Relaxed structures: Y2Ni2Ga

In Y2Ni2Ga, every Y atom was replaced by La, Nd or Lu. Each began in the structure of Y2Ni2Ga, and the atoms and the lattice relaxed within its symmetry.

Y2Ni2Ga (Immm), relaxed in PBEsol (VASP):
{"group": "Immm", "cell": {"a": 4.131, "b": 5.285, "c": 8.176}, "sites": [["Ga", "2b", 0, 0.5, 0.5], ["Ni", "4g", 0, 0.2676, 0], ["Y", "4i", 0, 0, 0.2979]]}

Y2Ni2Ga (Immm), relaxed in PBEsol+U (our DFT code):
{"group": "Immm", "cell": {"a": 4.13, "b": 5.28, "c": 8.192}, "sites": [["Ga", "2b", 0, 0.5, 0.5], ["Ni", "4g", 0, 0.2671, 0], ["Y", "4i", 0, 0, 0.2982]]}

La2Ni2Ga (Immm), relaxed in PBEsol+U (our DFT code):
{"group": "Immm", "cell": {"a": 4.291, "b": 5.408, "c": 8.486}, "sites": [["Ga", "2b", 0, 0.5, 0.5], ["La", "4i", 0, 0, 0.2988], ["Ni", "4g", 0, 0.2582, 0]]}

La2Ni2Ga (Immm), relaxed in r2SCAN (our DFT code):
{"group": "Immm", "cell": {"a": 4.354, "b": 5.469, "c": 8.593}, "sites": [["Ga", "2b", 0, 0.5, 0.5], ["La", "4i", 0, 0, 0.3], ["Ni", "4g", 0, 0.2539, 0]]}

Nd2Ni2Ga (Immm), spin-polarized, relaxed in PBEsol (VASP):
{"group": "Immm", "cell": {"a": 4.161, "b": 5.236, "c": 8.474}, "sites": [["Ga", "2b", 0, 0.5, 0.5], ["Nd", "4i", 0, 0, 0.3012], ["Ni", "4g", 0, 0.2617, 0]]}

Nd2Ni2Ga (Immm), spin-polarized, relaxed in r2SCAN (our DFT code):
{"group": "Immm", "cell": {"a": 4.229, "b": 5.343, "c": 8.591}, "sites": [["Ga", "2b", 0, 0.5, 0.5], ["Nd", "4i", 0, 0, 0.3032], ["Ni", "4g", 0, 0.2566, 0]]}

Lu2Ni2Ga (Immm), relaxed in PBEsol+U (our DFT code):
{"group": "Immm", "cell": {"a": 4.072, "b": 5.197, "c": 7.979}, "sites": [["Ga", "2b", 0, 0.5, 0.5], ["Lu", "4i", 0, 0, 0.2987], ["Ni", "4g", 0, 0.2681, 0]]}

Lu2Ni2Ga (Immm), relaxed in r2SCAN (our DFT code):
{"group": "Immm", "cell": {"a": 4.103, "b": 5.233, "c": 8.025}, "sites": [["Ga", "2b", 0, 0.5, 0.5], ["Lu", "4i", 0, 0, 0.2986], ["Ni", "4g", 0, 0.2684, 0]]}

La2Ni2Ga (Immm), held on the lattice of Y2Ni2Ga, relaxed in PBEsol (VASP):
{"group": "Immm", "cell": {"a": 4.131, "b": 5.285, "c": 8.175}, "sites": [["Ga", "2b", 0, 0.5, 0.5], ["La", "4i", 0, 0, 0.2989], ["Ni", "4g", 0, 0.2599, 0]]}

La2Ni2Ga (Immm), held on the lattice of Y2Ni2Ga, relaxed in PBEsol+U (our DFT code):
{"group": "Immm", "cell": {"a": 4.13, "b": 5.28, "c": 8.192}, "sites": [["Ga", "2b", 0, 0.5, 0.5], ["La", "4i", 0, 0, 0.299], ["Ni", "4g", 0, 0.2595, 0]]}

La2Ni2Ga (Immm), held on the lattice of Y2Ni2Ga, relaxed in r2SCAN (our DFT code):
{"group": "Immm", "cell": {"a": 4.171, "b": 5.324, "c": 8.267}, "sites": [["Ga", "2b", 0, 0.5, 0.5], ["La", "4i", 0, 0, 0.2995], ["Ni", "4g", 0, 0.2574, 0]]}
